Relaxed structures: CaSrTi2O6

In CaSrTi2O6 at 4 GPa, every Ti atom was replaced by V or Zr. Each began in the structure of CaSrTi2O6, and the atoms and the lattice relaxed at 4 GPa within its symmetry.

CaSrTi2O6 (I-42m), at 4 GPa, relaxed in r2SCAN (VASP):
{"group": "I-42m", "cell": {"a": 5.401, "c": 7.803}, "sites": [["Ca", "2a", 0, 0, 0], ["O", "4c", 0, 0.5, 0], ["O", "8i", 0.2035, 0.2035, 0.7598], ["Sr", "2b", 0, 0, 0.5], ["Ti", "4d", 0, 0.5, 0.25]]}

CaSrTi2O6 (I-42m), at 4 GPa, relaxed in BEEF-vdW (VASP):
{"group": "I-42m", "cell": {"a": 5.452, "c": 7.87}, "sites": [["Ca", "2a", 0, 0, 0], ["O", "4c", 0, 0.5, 0], ["O", "8i", 0.2028, 0.2028, 0.7599], ["Sr", "2b", 0, 0, 0.5], ["Ti", "4d", 0, 0.5, 0.25]]}

CaSrTi2O6 (I-42m), at 4 GPa, relaxed in optB88-vdW (SIESTA):
{"group": "I-42m", "cell": {"a": 5.411, "c": 7.835}, "sites": [["Ca", "2a", 0, 0, 0], ["O", "4c", 0, 0.5, 0], ["O", "8i", 0.2019, 0.2019, 0.7604], ["Sr", "2b", 0, 0, 0.5], ["Ti", "4d", 0, 0.5, 0.25]]}

CaSrV2O6 (I-42m), at 4 GPa, relaxed in r2SCAN (VASP):
{"group": "I-42m", "cell": {"a": 5.333, "c": 7.587}, "sites": [["Ca", "2a", 0, 0, 0], ["O", "4c", 0, 0.5, 0], ["O", "8i", 0.2265, 0.2265, 0.7543], ["Sr", "2b", 0, 0, 0.5], ["V", "4d", 0, 0.5, 0.25]]}

CaSrV2O6 (I-42m), at 4 GPa, relaxed in PBEsol (Quantum ESPRESSO):
{"group": "I-42m", "cell": {"a": 5.291, "c": 7.54}, "sites": [["Ca", "2a", 0, 0, 0], ["O", "4c", 0, 0.5, 0], ["O", "8i", 0.2228, 0.2228, 0.755], ["Sr", "2b", 0, 0, 0.5], ["V", "4d", 0, 0.5, 0.25]]}

CaSrV2O6 (I-42m), at 4 GPa, relaxed in BEEF-vdW (VASP):
{"group": "I-42m", "cell": {"a": 5.386, "c": 7.678}, "sites": [["Ca", "2a", 0, 0, 0], ["O", "4c", 0, 0.5, 0], ["O", "8i", 0.2218, 0.2218, 0.7552], ["Sr", "2b", 0, 0, 0.5], ["V", "4d", 0, 0.5, 0.25]]}

CaSrV2O6 (I-42m), at 4 GPa, relaxed in optB88-vdW (SIESTA):
{"group": "I-42m", "cell": {"a": 5.351, "c": 7.625}, "sites": [["Ca", "2a", 0, 0, 0], ["O", "4c", 0, 0.5, 0], ["O", "8i", 0.2238, 0.2238, 0.755], ["Sr", "2b", 0, 0, 0.5], ["V", "4d", 0, 0.5, 0.25]]}

CaSrZr2O6 (I-42m), at 4 GPa, relaxed in r2SCAN (VASP):
{"group": "I-42m", "cell": {"a": 5.655, "c": 8.278}, "sites": [["Ca", "2a", 0, 0, 0], ["O", "4c", 0, 0.5, 0], ["O", "8i", 0.1799, 0.1799, 0.763], ["Sr", "2b", 0, 0, 0.5], ["Zr", "4d", 0, 0.5, 0.25]]}

CaSrZr2O6 (I-42m), at 4 GPa, relaxed in PBEsol (Quantum ESPRESSO):
{"group": "I-42m", "cell": {"a": 5.611, "c": 8.232}, "sites": [["Ca", "2a", 0, 0, 0], ["O", "4c", 0, 0.5, 0], ["O", "8i", 0.1772, 0.1772, 0.7635], ["Sr", "2b", 0, 0, 0.5], ["Zr", "4d", 0, 0.5, 0.25]]}

CaSrZr2O6 (I-42m), at 4 GPa, relaxed in BEEF-vdW (VASP):
{"group": "I-42m", "cell": {"a": 5.706, "c": 8.327}, "sites": [["Ca", "2a", 0, 0, 0], ["O", "4c", 0, 0.5, 0], ["O", "8i", 0.1809, 0.1809, 0.7627], ["Sr", "2b", 0, 0, 0.5], ["Zr", "4d", 0, 0.5, 0.25]]}

CaSrZr2O6 (I-42m), at 4 GPa, relaxed in optB88-vdW (SIESTA):
{"group": "I-42m", "cell": {"a": 5.661, "c": 8.314}, "sites": [["Ca", "2a", 0, 0, 0], ["O", "4c", 0, 0.5, 0], ["O", "8i", 0.178, 0.178, 0.7635], ["Sr", "2b", 0, 0, 0.5], ["Zr", "4d", 0, 0.5, 0.25]]}
